Relaxed structures: PdNi4Cu4In3

Hydrostatic pressure was applied to PdNi4Cu4In3. The atoms and the lattice relaxed at each pressure.

PdNi4Cu4In3 (P3m1), unstable to distortion according to a learned potential, relaxed in PBEsol:
{"group": "P3m1", "cell": {"a": 4.205, "c": 10.483}, "sites": [["Cu", "1b", "1/3", "2/3", 0.008], ["Cu", "1b", "1/3", "2/3", 0.2434], ["Cu", "1b", "1/3", "2/3", 0.7516], ["Cu", "1c", "2/3", "1/3", 0.6786], ["In", "1a", 0, 0, 0.5874], ["In", "1c", "2/3", "1/3", 0.4048], ["In", "1c", "2/3", "1/3", 0.9227], ["Ni", "1a", 0, 0, 0.3261], ["Ni", "1a", 0, 0, 0.8296], ["Ni", "1b", "1/3", "2/3", 0.4938], ["Ni", "1c", "2/3", "1/3", 0.1687], ["Pd", "1a", 0, 0, 0.0852]]}

PdNi4Cu4In3 (P3m1), unstable to distortion according to a learned potential, relaxed in r2SCAN+rVV10:
{"group": "P3m1", "cell": {"a": 4.207, "c": 10.475}, "sites": [["Cu", "1b", "1/3", "2/3", 0.0082], ["Cu", "1b", "1/3", "2/3", 0.244], ["Cu", "1b", "1/3", "2/3", 0.7518], ["Cu", "1c", "2/3", "1/3", 0.6777], ["In", "1a", 0, 0, 0.5875], ["In", "1c", "2/3", "1/3", 0.4047], ["In", "1c", "2/3", "1/3", 0.9221], ["Ni", "1a", 0, 0, 0.3266], ["Ni", "1a", 0, 0, 0.8297], ["Ni", "1b", "1/3", "2/3", 0.4941], ["Ni", "1c", "2/3", "1/3", 0.1685], ["Pd", "1a", 0, 0, 0.0852]]}

PdNi4Cu4In3 (P3m1), unstable to distortion according to a learned potential, relaxed in HSE06:
{"group": "P3m1", "cell": {"a": 4.256, "c": 10.527}, "sites": [["Cu", "1b", "1/3", "2/3", 0.0098], ["Cu", "1b", "1/3", "2/3", 0.2459], ["Cu", "1b", "1/3", "2/3", 0.7525], ["Cu", "1c", "2/3", "1/3", 0.6752], ["In", "1a", 0, 0, 0.5861], ["In", "1c", "2/3", "1/3", 0.4027], ["In", "1c", "2/3", "1/3", 0.9218], ["Ni", "1a", 0, 0, 0.3294], ["Ni", "1a", 0, 0, 0.8294], ["Ni", "1b", "1/3", "2/3", 0.496], ["Ni", "1c", "2/3", "1/3", 0.167], ["Pd", "1a", 0, 0, 0.0841]]}

PdNi4Cu4In3 (P3m1), at 3 GPa, relaxed in r2SCAN:
{"group": "P3m1", "cell": {"a": 4.199, "c": 10.451}, "sites": [["Cu", "1b", "1/3", "2/3", 0.0079], ["Cu", "1b", "1/3", "2/3", 0.2441], ["Cu", "1b", "1/3", "2/3", 0.7518], ["Cu", "1c", "2/3", "1/3", 0.6774], ["In", "1a", 0, 0, 0.5875], ["In", "1c", "2/3", "1/3", 0.4049], ["In", "1c", "2/3", "1/3", 0.9219], ["Ni", "1a", 0, 0, 0.3267], ["Ni", "1a", 0, 0, 0.8297], ["Ni", "1b", "1/3", "2/3", 0.4944], ["Ni", "1c", "2/3", "1/3", 0.1686], ["Pd", "1a", 0, 0, 0.0852]]}

PdNi4Cu4In3 (P3m1), at 3 GPa, relaxed in r2SCAN+rVV10:
{"group": "P3m1", "cell": {"a": 4.183, "c": 10.402}, "sites": [["Cu", "1b", "1/3", "2/3", 0.0075], ["Cu", "1b", "1/3", "2/3", 0.2441], ["Cu", "1b", "1/3", "2/3", 0.7519], ["Cu", "1c", "2/3", "1/3", 0.6769], ["In", "1a", 0, 0, 0.5875], ["In", "1c", "2/3", "1/3", 0.4051], ["In", "1c", "2/3", "1/3", 0.9217], ["Ni", "1a", 0, 0, 0.3268], ["Ni", "1a", 0, 0, 0.8299], ["Ni", "1b", "1/3", "2/3", 0.4947], ["Ni", "1c", "2/3", "1/3", 0.1686], ["Pd", "1a", 0, 0, 0.0852]]}

PdNi4Cu4In3 (P3m1), at 3 GPa, relaxed in HSE06:
{"group": "P3m1", "cell": {"a": 4.227, "c": 10.45}, "sites": [["Cu", "1b", "1/3", "2/3", 0.0091], ["Cu", "1b", "1/3", "2/3", 0.2459], ["Cu", "1b", "1/3", "2/3", 0.7526], ["Cu", "1c", "2/3", "1/3", 0.6747], ["In", "1a", 0, 0, 0.5863], ["In", "1c", "2/3", "1/3", 0.4032], ["In", "1c", "2/3", "1/3", 0.9215], ["Ni", "1a", 0, 0, 0.3294], ["Ni", "1a", 0, 0, 0.8296], ["Ni", "1b", "1/3", "2/3", 0.4963], ["Ni", "1c", "2/3", "1/3", 0.1673], ["Pd", "1a", 0, 0, 0.0842]]}

PdNi4Cu4In3 (P3m1), at 6 GPa, relaxed in r2SCAN:
{"group": "P3m1", "cell": {"a": 4.176, "c": 10.381}, "sites": [["Cu", "1b", "1/3", "2/3", 0.0073], ["Cu", "1b", "1/3", "2/3", 0.2442], ["Cu", "1b", "1/3", "2/3", 0.7519], ["Cu", "1c", "2/3", "1/3", 0.6767], ["In", "1a", 0, 0, 0.5875], ["In", "1c", "2/3", "1/3", 0.4053], ["In", "1c", "2/3", "1/3", 0.9215], ["Ni", "1a", 0, 0, 0.3269], ["Ni", "1a", 0, 0, 0.8299], ["Ni", "1b", "1/3", "2/3", 0.4949], ["Ni", "1c", "2/3", "1/3", 0.1687], ["Pd", "1a", 0, 0, 0.0852]]}

PdNi4Cu4In3 (P3m1), at 6 GPa, relaxed in PBEsol:
{"group": "P3m1", "cell": {"a": 4.159, "c": 10.34}, "sites": [["Cu", "1b", "1/3", "2/3", 0.0068], ["Cu", "1b", "1/3", "2/3", 0.2438], ["Cu", "1b", "1/3", "2/3", 0.7517], ["Cu", "1c", "2/3", "1/3", 0.677], ["In", "1a", 0, 0, 0.5874], ["In", "1c", "2/3", "1/3", 0.4057], ["In", "1c", "2/3", "1/3", 0.9219], ["Ni", "1a", 0, 0, 0.3266], ["Ni", "1a", 0, 0, 0.83], ["Ni", "1b", "1/3", "2/3", 0.495], ["Ni", "1c", "2/3", "1/3", 0.1689], ["Pd", "1a", 0, 0, 0.0852]]}

PdNi4Cu4In3 (P3m1), at 6 GPa, relaxed in r2SCAN+rVV10:
{"group": "P3m1", "cell": {"a": 4.161, "c": 10.337}, "sites": [["Cu", "1b", "1/3", "2/3", 0.007], ["Cu", "1b", "1/3", "2/3", 0.2442], ["Cu", "1b", "1/3", "2/3", 0.7519], ["Cu", "1c", "2/3", "1/3", 0.6763], ["In", "1a", 0, 0, 0.5875], ["In", "1c", "2/3", "1/3", 0.4055], ["In", "1c", "2/3", "1/3", 0.9214], ["Ni", "1a", 0, 0, 0.327], ["Ni", "1a", 0, 0, 0.8301], ["Ni", "1b", "1/3", "2/3", 0.4952], ["Ni", "1c", "2/3", "1/3", 0.1687], ["Pd", "1a", 0, 0, 0.0852]]}

PdNi4Cu4In3 (P3m1), at 6 GPa, relaxed in HSE06:
{"group": "P3m1", "cell": {"a": 4.2, "c": 10.38}, "sites": [["Cu", "1b", "1/3", "2/3", 0.0085], ["Cu", "1b", "1/3", "2/3", 0.2458], ["Cu", "1b", "1/3", "2/3", 0.7526], ["Cu", "1c", "2/3", "1/3", 0.6742], ["In", "1a", 0, 0, 0.5864], ["In", "1c", "2/3", "1/3", 0.4037], ["In", "1c", "2/3", "1/3", 0.9212], ["Ni", "1a", 0, 0, 0.3293], ["Ni", "1a", 0, 0, 0.8298], ["Ni", "1b", "1/3", "2/3", 0.4967], ["Ni", "1c", "2/3", "1/3", 0.1675], ["Pd", "1a", 0, 0, 0.0843]]}

PdNi4Cu4In3 (P3m1), at 9 GPa, relaxed in r2SCAN:
{"group": "P3m1", "cell": {"a": 4.155, "c": 10.319}, "sites": [["Cu", "1b", "1/3", "2/3", 0.0068], ["Cu", "1b", "1/3", "2/3", 0.2443], ["Cu", "1b", "1/3", "2/3", 0.7519], ["Cu", "1c", "2/3", "1/3", 0.6761], ["In", "1a", 0, 0, 0.5875], ["In", "1c", "2/3", "1/3", 0.4056], ["In", "1c", "2/3", "1/3", 0.9213], ["Ni", "1a", 0, 0, 0.3271], ["Ni", "1a", 0, 0, 0.8301], ["Ni", "1b", "1/3", "2/3", 0.4953], ["Ni", "1c", "2/3", "1/3", 0.1688], ["Pd", "1a", 0, 0, 0.0852]]}

PdNi4Cu4In3 (P3m1), at 9 GPa, relaxed in PBEsol:
{"group": "P3m1", "cell": {"a": 4.138, "c": 10.279}, "sites": [["Cu", "1b", "1/3", "2/3", 0.0064], ["Cu", "1b", "1/3", "2/3", 0.2439], ["Cu", "1b", "1/3", "2/3", 0.7518], ["Cu", "1c", "2/3", "1/3", 0.6764], ["In", "1a", 0, 0, 0.5874], ["In", "1c", "2/3", "1/3", 0.406], ["In", "1c", "2/3", "1/3", 0.9216], ["Ni", "1a", 0, 0, 0.3268], ["Ni", "1a", 0, 0, 0.8301], ["Ni", "1b", "1/3", "2/3", 0.4954], ["Ni", "1c", "2/3", "1/3", 0.169], ["Pd", "1a", 0, 0, 0.0852]]}

PdNi4Cu4In3 (P3m1), at 9 GPa, relaxed in r2SCAN+rVV10:
{"group": "P3m1", "cell": {"a": 4.141, "c": 10.278}, "sites": [["Cu", "1b", "1/3", "2/3", 0.0065], ["Cu", "1b", "1/3", "2/3", 0.2443], ["Cu", "1b", "1/3", "2/3", 0.752], ["Cu", "1c", "2/3", "1/3", 0.6759], ["In", "1a", 0, 0, 0.5875], ["In", "1c", "2/3", "1/3", 0.4058], ["In", "1c", "2/3", "1/3", 0.9211], ["Ni", "1a", 0, 0, 0.3271], ["Ni", "1a", 0, 0, 0.8302], ["Ni", "1b", "1/3", "2/3", 0.4955], ["Ni", "1c", "2/3", "1/3", 0.1688], ["Pd", "1a", 0, 0, 0.0852]]}

PdNi4Cu4In3 (P3m1), at 9 GPa, relaxed in HSE06:
{"group": "P3m1", "cell": {"a": 4.176, "c": 10.317}, "sites": [["Cu", "1b", "1/3", "2/3", 0.008], ["Cu", "1b", "1/3", "2/3", 0.2458], ["Cu", "1b", "1/3", "2/3", 0.7526], ["Cu", "1c", "2/3", "1/3", 0.6739], ["In", "1a", 0, 0, 0.5865], ["In", "1c", "2/3", "1/3", 0.4041], ["In", "1c", "2/3", "1/3", 0.9209], ["Ni", "1a", 0, 0, 0.3293], ["Ni", "1a", 0, 0, 0.8299], ["Ni", "1b", "1/3", "2/3", 0.4969], ["Ni", "1c", "2/3", "1/3", 0.1676], ["Pd", "1a", 0, 0, 0.0844]]}
